Relaxed structures: V2S2SeTe

The amount of Sc in V2S2SeTe was varied, by putting it in place of one V atom (next to 3 Se and 3 Te) in cells of 24 and 12 atoms. In each cell the atoms and the lattice relaxed.

Sc substituting for V (next to 3 Se and 3 Te) in V2S2SeTe (P3m1), 12.5% Sc, spin-polarized, relaxed in PBE+D3(BJ) (VASP):
{"group": "P3m1", "cell": {"a": 6.514, "c": 12.444}, "sites": [["S", "1a", 0, 0, 0.1283], ["S", "1a", 0, 0, 0.3607], ["S", "3d", 0.5003, 0.0006, 0.1281], ["S", "3d", 0.5004, 0.0007, 0.3604], ["Sc", "1a", 0, 0, 0.7709], ["Se", "1c", "2/3", "1/3", 0.889], ["Se", "3d", 0.1741, 0.3483, 0.8995], ["Te", "1c", "2/3", "1/3", 0.6125], ["Te", "3d", 0.1707, 0.3415, 0.5988], ["V", "1c", "2/3", "1/3", 0.2442], ["V", "3d", 0.006, 0.503, 0.7672], ["V", "3d", 0.1666, 0.3332, 0.2441]]}

Sc substituting for V (next to 3 Se and 3 Te) in V2S2SeTe (P3m1), 25% Sc, spin-polarized, relaxed in PBE+D3(BJ) (VASP):
12
Lattice="0 2.8575 -1.6498 0 -2.8575 -1.6498 -25.0883 0 0" pbc="T T T"
V -22.127 0.952 -1.65
S -17.217 0.952 -1.65
S -14.339 0.952 -1.65
Sc -9.735 0.952 -1.65
S -4.315 0.952 -1.65
S -1.44 0.952 -1.65
Se -23.659 0 0
Te -20.215 0 0
V -15.778 0 0
Se -11.419 0 0
Te -7.41 0 0
V -2.875 0 0
